Relaxed structures: HfN

In HfN, one N atom in 27 was replaced by Cl or As. All runs used one cell of 54 atoms, in which the atoms and the lattice relaxed.

HfN (Fm-3m), relaxed in r2SCAN+SOC:
{"group": "Fm-3m", "cell": {"a": 4.523}, "sites": [["Hf", "4a", 0, 0, 0], ["N", "4b", 0, 0, 0.5]]}

Cl substituting for N in HfN (Fm-3m), 1 in 27, relaxed in r2SCAN:
{"group": "Fm-3m", "cell": {"a": 13.66}, "sites": [["Cl", "4b", 0, 0, 0.5], ["Hf", "4a", 0, 0, 0], ["Hf", "24e", 0, 0, 0.3158], ["Hf", "32f", 0.1668, 0.1668, 0.3332], ["Hf", "48h", 0, 0.1678, 0.1678], ["N", "24e", 0, 0, 0.1614], ["N", "32f", 0.1667, 0.1667, 0.1667], ["N", "48i", 0, 0.1654, 0.3346]]}

Cl substituting for N in HfN (Fm-3m), 1 in 27, relaxed in PBEsol:
{"group": "Fm-3m", "cell": {"a": 13.582}, "sites": [["Cl", "4b", 0, 0, 0.5], ["Hf", "4a", 0, 0, 0], ["Hf", "24e", 0, 0, 0.3176], ["Hf", "32f", 0.1666, 0.1666, 0.3334], ["Hf", "48h", 0, 0.1676, 0.1676], ["N", "24e", 0, 0, 0.1621], ["N", "32f", 0.1667, 0.1667, 0.1667], ["N", "48i", 0, 0.166, 0.334]]}

Cl substituting for N in HfN (Fm-3m), 1 in 27, relaxed in HSE06:
{"group": "Fm-3m", "cell": {"a": 13.645}, "sites": [["Cl", "4b", 0, 0, 0.5], ["Hf", "4a", 0, 0, 0], ["Hf", "24e", 0, 0, 0.3161], ["Hf", "32f", 0.1666, 0.1666, 0.3334], ["Hf", "48h", 0, 0.1676, 0.1676], ["N", "24e", 0, 0, 0.1617], ["N", "32f", 0.1668, 0.1668, 0.1668], ["N", "48i", 0, 0.1655, 0.3345]]}

As substituting for N in HfN (Fm-3m), 1 in 27, relaxed in r2SCAN:
{"group": "Fm-3m", "cell": {"a": 13.688}, "sites": [["As", "4b", 0, 0, 0.5], ["Hf", "4a", 0, 0, 0], ["Hf", "24e", 0, 0, 0.3195], ["Hf", "32f", 0.1666, 0.1666, 0.3334], ["Hf", "48h", 0, 0.167, 0.167], ["N", "24e", 0, 0, 0.1613], ["N", "32f", 0.1668, 0.1668, 0.1668], ["N", "48i", 0, 0.1678, 0.3322]]}

As substituting for N in HfN (Fm-3m), 1 in 27, relaxed in PBEsol:
{"group": "Fm-3m", "cell": {"a": 13.613}, "sites": [["As", "4b", 0, 0, 0.5], ["Hf", "4a", 0, 0, 0], ["Hf", "24e", 0, 0, 0.3197], ["Hf", "32f", 0.1666, 0.1666, 0.3334], ["Hf", "48h", 0, 0.1669, 0.1669], ["N", "24e", 0, 0, 0.1615], ["N", "32f", 0.1668, 0.1668, 0.1668], ["N", "48i", 0, 0.1677, 0.3323]]}

As substituting for N in HfN (Fm-3m), 1 in 27, relaxed in r2SCAN+SOC:
{"group": "Fm-3m", "cell": {"a": 13.681}, "sites": [["As", "4b", 0, 0, 0.5], ["Hf", "4a", 0, 0, 0], ["Hf", "24e", 0, 0, 0.3195], ["Hf", "32f", 0.1666, 0.1666, 0.3333], ["Hf", "48h", 0, 0.167, 0.167], ["N", "24e", 0, 0, 0.1613], ["N", "32f", 0.1668, 0.1668, 0.1668], ["N", "48i", 0, 0.1678, 0.3322]]}

As substituting for N in HfN (Fm-3m), 1 in 27, relaxed in HSE06:
{"group": "Fm-3m", "cell": {"a": 13.674}, "sites": [["As", "4b", 0, 0, 0.5], ["Hf", "4a", 0, 0, 0], ["Hf", "24e", 0, 0, 0.3197], ["Hf", "32f", 0.1666, 0.1666, 0.3334], ["Hf", "48h", 0, 0.1669, 0.1669], ["N", "24e", 0, 0, 0.1615], ["N", "32f", 0.1668, 0.1668, 0.1668], ["N", "48i", 0, 0.1678, 0.3322]]}
